Relaxed structures: ScZrZn3

The outermost plane of Sc on both faces of a (010) film of ScZrZn3 was replaced by Mg, Er or Lu. The film has 10 atoms in its cell. They relaxed, at the in-plane lattice that an earlier step gave it.

A (010) film of ScZrZn3, about 13 Å thick (on the ordered crystal's own axes), relaxed in PBEsol (our DFT code):
10
Lattice="4.2527 0 0 0 3.2067 0 0 0 23.7655" pbc="T T F"
Sc 3.19 1.603 6.594
Zn 1.063 0 7.467
Zn 3.19 0 8.846
Zr 1.063 1.603 10.024
Zn 3.19 0 11.286
Zn 1.063 0 12.479
Zr 3.19 1.603 13.742
Zn 1.063 0 14.919
Zn 3.19 0 16.298
Sc 1.063 1.603 17.172

A (010) film of ScZrZn3, about 13 Å thick (on the ordered crystal's own axes), relaxed in GAM (VASP):
10
Lattice="4.2527 0 0 0 3.2067 0 0 0 23.7655" pbc="T T F"
Sc 3.19 1.603 6.324
Zn 1.063 0 7.27
Zn 3.19 0 8.709
Zr 1.063 1.603 9.94
Zn 3.19 0 11.248
Zn 1.063 0 12.518
Zr 3.19 1.603 13.825
Zn 1.063 0 15.057
Zn 3.19 0 16.496
Sc 1.063 1.603 17.441

A (010) film of ScZrZn3, about 13 Å thick (on the ordered crystal's own axes), relaxed in r2SCAN (VASP):
10
Lattice="4.2527 0 0 0 3.2067 0 0 0 23.7655" pbc="T T F"
Sc 3.19 1.603 6.518
Zn 1.063 0 7.416
Zn 3.19 0 8.806
Zr 1.063 1.603 10.006
Zn 3.19 0 11.275
Zn 1.063 0 12.491
Zr 3.19 1.603 13.759
Zn 1.063 0 14.96
Zn 3.19 0 16.349
Sc 1.063 1.603 17.247

A (010) film of ScZrZn3, about 13 Å thick (on the ordered crystal's own axes), with Mg for the outermost Sc, relaxed in PBEsol (our DFT code):
10
Lattice="4.2527 0 0 0 3.2067 0 0 0 23.5778" pbc="T T F"
Mg 3.19 1.603 6.479
Zn 1.063 0 7.419
Zn 3.19 0 8.753
Zr 1.063 1.603 9.951
Zn 3.19 0 11.192
Zn 1.063 0 12.386
Zr 3.19 1.603 13.627
Zn 1.063 0 14.825
Zn 3.19 0 16.159
Mg 1.063 1.603 17.099

A (010) film of ScZrZn3, about 13 Å thick (on the ordered crystal's own axes), with Mg for the outermost Sc, relaxed in GAM (VASP):
10
Lattice="4.2527 0 0 0 3.2067 0 0 0 23.5778" pbc="T T F"
Mg 3.19 1.603 6.214
Zn 1.063 0 7.127
Zn 3.19 0 8.601
Zr 1.063 1.603 9.86
Zn 3.19 0 11.152
Zn 1.063 0 12.426
Zr 3.19 1.603 13.717
Zn 1.063 0 14.977
Zn 3.19 0 16.451
Mg 1.063 1.603 17.363

A (010) film of ScZrZn3, about 13 Å thick (on the ordered crystal's own axes), with Mg for the outermost Sc, relaxed in r2SCAN (VASP):
10
Lattice="4.2527 0 0 0 3.2067 0 0 0 23.5778" pbc="T T F"
Mg 3.19 1.603 6.428
Zn 1.063 0 7.343
Zn 3.19 0 8.703
Zr 1.063 1.603 9.925
Zn 3.19 0 11.177
Zn 1.063 0 12.4
Zr 3.19 1.603 13.653
Zn 1.063 0 14.874
Zn 3.19 0 16.235
Mg 1.063 1.603 17.149

A (010) film of ScZrZn3, about 13 Å thick (on the ordered crystal's own axes), with Er for the outermost Sc, spin-polarized, relaxed in PBEsol (our DFT code):
10
Lattice="4.2527 0 0 0 3.2067 0 0 0 23.5778" pbc="T T F"
Er 3.19 1.603 6.161
Zn 1.063 0 7.448
Zn 3.19 0 8.732
Zr 1.063 1.603 9.966
Zn 3.19 0 11.173
Zn 1.063 0 12.405
Zr 3.19 1.603 13.612
Zn 1.063 0 14.845
Zn 3.19 0 16.13
Er 1.063 1.603 17.416

A (010) film of ScZrZn3, about 13 Å thick (on the ordered crystal's own axes), with Lu for the outermost Sc, relaxed in PBEsol (our DFT code):
10
Lattice="4.2527 0 0 0 3.2067 0 0 0 23.5778" pbc="T T F"
Lu 3.19 1.603 6.339
Zn 1.063 0 7.412
Zn 3.19 0 8.749
Zr 1.063 1.603 9.945
Zn 3.19 0 11.186
Zn 1.063 0 12.391
Zr 3.19 1.603 13.633
Zn 1.063 0 14.829
Zn 3.19 0 16.166
Lu 1.063 1.603 17.238

A (010) film of ScZrZn3, about 13 Å thick (on the ordered crystal's own axes), with Lu for the outermost Sc, relaxed in GAM (VASP):
10
Lattice="4.2527 0 0 0 3.2067 0 0 0 23.5778" pbc="T T F"
Lu 3.19 1.603 5.988
Zn 1.063 0 7.246
Zn 3.19 0 8.602
Zr 1.063 1.603 9.869
Zn 3.19 0 11.146
Zn 1.063 0 12.432
Zr 3.19 1.603 13.708
Zn 1.063 0 14.975
Zn 3.19 0 16.332
Lu 1.063 1.603 17.59

A (010) film of ScZrZn3, about 13 Å thick (on the ordered crystal's own axes), with Lu for the outermost Sc, relaxed in r2SCAN (VASP):
10
Lattice="4.2527 0 0 0 3.2067 0 0 0 23.5778" pbc="T T F"
Lu 3.19 1.603 6.258
Zn 1.063 0 7.363
Zn 3.19 0 8.704
Zr 1.063 1.603 9.93
Zn 3.19 0 11.173
Zn 1.063 0 12.405
Zr 3.19 1.603 13.648
Zn 1.063 0 14.874
Zn 3.19 0 16.215
Lu 1.063 1.603 17.32
